Relaxed structures: CaMgCl4

The Mg and Ca atoms of CaMgCl4 were arranged in different patterns on the sites that they share. All patterns used one cell of 24 atoms with 8 of these sites, and the atoms and the lattice relaxed.

CaMgCl4 (P-3m1), relaxed in PBE+D3(BJ):
{"group": "P-3m1", "cell": {"a": 3.833, "c": 11.689}, "sites": [["Ca", "1a", 0, 0, 0], ["Cl", "2d", "1/3", "2/3", 0.1306], ["Cl", "2d", "1/3", "2/3", 0.611], ["Mg", "1b", 0, 0, 0.5]]}

CaMgCl4 (P2/m), relaxed in PBE+D3(BJ):
{"group": "P2/m", "cell": {"a": 5.82, "b": 3.824, "c": 6.703, "beta": 90.77}, "sites": [["Ca", "1f", 0, 0.5, 0.5], ["Cl", "2m", 0.2453, 0, 0.3123], ["Cl", "2n", 0.2344, 0.5, 0.854], ["Mg", "1a", 0, 0, 0]]}

CaMgCl4 (C2/m), C2/m order with 67% unlike pairs, relaxed in PBE+D3(BJ):
{"group": "C2/m", "cell": {"a": 13.355, "b": 3.836, "c": 6.706, "beta": 119.76}, "sites": [["Ca", "2a", 0, 0, 0], ["Cl", "4i", 0.1192, 0, 0.7656], ["Cl", "4i", 0.1207, 0.5, 0.3113], ["Mg", "2d", 0, 0.5, 0.5]]}

CaMgCl4 (C2/m), C2/m order with 50% unlike pairs, relaxed in PBE+D3(BJ):
{"group": "C2/m", "cell": {"a": 13.318, "b": 7.694, "c": 11.641, "beta": 90.11}, "sites": [["Ca", "2b", 0, 0.5, 0], ["Ca", "2d", 0, 0.5, 0.5], ["Ca", "4e", 0.25, 0.25, 0], ["Cl", "4i", 0.1554, 0, 0.8777], ["Cl", "4i", 0.1663, 0.5, 0.87], ["Cl", "4i", 0.1671, 0, 0.3857], ["Cl", "4i", 0.1768, 0.5, 0.3831], ["Cl", "8j", 0.078, 0.2343, 0.1239], ["Cl", "8j", 0.0889, 0.2344, 0.615], ["Mg", "2a", 0, 0, 0], ["Mg", "2c", 0, 0, 0.5], ["Mg", "4f", 0.25, 0.25, 0.5]]}
